Crystal record: InGaAl4P2Sb4 (Cm)

This crystal was derived from GaAl2PSb2 (Imm2; itself made from AlSb by substitution) by replacing 50% of the Ga by In in an ordered pattern.

Our DFT code relaxed the cell in HSE06, with our DFT code's soft PAW datasets, plane waves to 420 eV, Gaussian smearing of 0.02 eV. That geometry also served for G0W0@HSE06 (VASP).

Computing times, on virtual CPUs of a shared AMD EPYC server
Method | k-points | One run
HSE06 (our DFT code) | 4×4×4 | 92 s on 4 CPUs
r2SCAN (our DFT code) | 4×4×4 | 1.8 min on 1 CPU
r2SCAN+D3(BJ)-ATM+SOC (our DFT code) | 4×4×4 | 2.4 min on 2 CPUs
MS-PBEl (VASP) | 4×4×4 | not given
DSH (our DFT code) | 2×3×3 | 2.2 min on 1 CPU
G0W0@HSE06 (VASP) | 2×2×2 | not given
evGW@r2SCAN (VASP) | 2×2×2 | not given
One run is the wall time to compute the 12-atom cell from scratch, at fixed geometry with those k-points, plus any analysis of its bands, orbitals and charges, which differs between methods. One run of DSH (our DFT code) leaves out the run for its permittivity.

The G0W0@HSE06 k-mesh misses a band edge, which was reached by a step of 0.29 eV along the r2SCAN bands. Spin-orbit coupling is left out of the properties listed below, though the crystal holds Sb. The formation energy's elemental references include orthorhombic P.

The crystal is monoclinic (Cm). Its primitive cell in extended XYZ format, in Å:
12
Lattice="4.2502 0 -5.9862 4.2506 0 5.9865 -2.1253 -6.3416 -2.9933" pbc="T T T"
Al 4.243 -4.374 -0.1
Al 0.007 -4.415 -0.089
Al 2.132 -1.927 2.904
Al 2.118 -1.968 -3.094
P 2.226 0 1.542
P 6.277 0 1.555
In 4.25 0 -5.8
Ga 4.252 0 0.188
Sb -0.004 -2.196 -1.541
Sb 4.254 -2.075 -1.501
Sb 2.121 -4.146 1.452
Sb 2.128 -4.267 -4.494

At 0 K, PBEsol in our DFT code finds no imaginary vibration at the zone centre.

Band gap (eV): HSE06 gives 1.37, G0W0@HSE06 gives 1.59
Formation energy (eV/atom): HSE06 gives −0.348
Volume per atom (Å³): HSE06 gives 26.89
Bulk modulus (GPa): HSE06 gives 62

evGW@r2SCAN tends to overestimate gaps. The self-consistent evGW@r2SCAN in the program VASP gives a band gap of 1.61 eV. PBEsol in our DFT code disagrees on the band gap, giving 0.67 eV. OptB86b-vdW in the program VASP disagrees on the band gap, giving 0.70 eV.